Relaxed structures: GeSb2Te4

One point defect at a time was put into a sheet of GeSb2Te4: Te vacancy (next to 3 Ge and 3 Sb); Sb vacancy (site 1 of 2); Sb vacancy (site 2 of 2). The perfect cell has 28 atoms. Its lattice was held, and the atoms relaxed.

A neutral Te vacancy (next to 3 Ge and 3 Sb) in a sheet of GeSb2Te4, 28-atom cell, relaxed in PBE (VASP):
27
Lattice="8.5328 0 0 -4.2664 7.3896 0 0 0 24.0239" pbc="T T F"
Te -0.003 0.063 6.442
Te 2.075 3.662 6.442
Te 4.239 0.013 6.495
Te -2.103 3.674 6.45
Sb 4.289 4.911 7.987
Sb 6.37 1.184 8.203
Sb 0.023 4.971 8.203
Sb 2.104 1.246 8.291
Te -0.033 2.479 10.223
Te 4.252 2.496 10.171
Te -2.171 6.15 10.171
Te 2.177 6.13 10.317
Sb 0.076 7.343 11.955
Sb 0.198 0.248 12.297
Sb 2.015 3.395 12.297
Sb 6.334 3.73 12.394
Te 6.414 1.204 13.922
Te 0.028 4.924 13.922
Te 4.196 4.964 13.957
Ge -0.029 2.477 16.176
Ge 4.284 2.497 16.164
Ge -2.156 6.121 16.164
Ge 2.149 6.146 16.215
Te 2.138 3.686 17.6
Te 6.386 3.7 17.613
Te -4.259 7.386 17.6
Te 0.003 7.385 17.564

A neutral Sb vacancy (site 1 of 2) in a sheet of GeSb2Te4, 28-atom cell, relaxed in PBE (VASP):
27
Lattice="8.5328 0 0 -4.2664 7.3896 0 0 0 24.0239" pbc="T T F"
Te 0 0 6.496
Te -2.086 3.722 6.593
Te 2.086 3.722 6.593
Te 0 7.335 6.593
Sb 2.129 1.229 8.218
Sb 6.404 1.229 8.218
Sb 4.266 4.931 8.218
Sb 0 4.926 8.563
Te 4.266 2.463 10.237
Te 0 2.392 10.292
Te -2.195 6.193 10.292
Te 2.195 6.193 10.292
Sb 4.266 0.02 12.245
Sb 2.151 3.685 12.245
Sb 6.382 3.685 12.245
Te 2.125 1.227 13.973
Te 6.408 1.227 13.973
Te 0 4.926 14.008
Te 4.266 4.936 13.973
Ge 4.266 2.463 15.684
Ge 0 2.468 16.122
Ge -2.129 6.155 16.122
Ge 2.129 6.155 16.122
Te 4.266 0.057 17.419
Te 2.183 3.666 17.419
Te 6.35 3.666 17.419
Te 0 0 17.513

A neutral Sb vacancy (site 2 of 2) in a sheet of GeSb2Te4, 28-atom cell, spin-polarized, relaxed in PBE (VASP):
27
Lattice="8.5328 0 0 -4.2664 7.3896 0 0 0 24.0239" pbc="T T F"
Te -2.133 3.695 6.474
Te 0.069 0.04 6.605
Te 4.197 0.04 6.605
Te 2.133 3.615 6.605
Sb 6.4 1.176 8.122
Sb 0.048 4.954 8.122
Sb 4.218 4.954 8.122
Te 0.036 2.442 10.308
Te 4.23 2.442 10.308
Te -2.133 6.2 10.308
Te 2.133 6.158 10.268
Sb -2.133 3.695 11.988
Sb 0.006 0.003 12.243
Sb 4.261 0.003 12.243
Sb 2.133 3.688 12.243
Te 6.4 1.238 14.034
Te -0.005 4.923 14.034
Te 4.272 4.923 14.034
Te 2.133 1.232 14.066
Ge 2.133 6.158 15.994
Ge -0.023 2.476 16.123
Ge 4.289 2.476 16.123
Ge -2.133 6.132 16.123
Te 2.133 3.705 17.492
Te 0.009 7.384 17.492
Te 4.257 7.384 17.492
Te -2.133 3.695 17.569
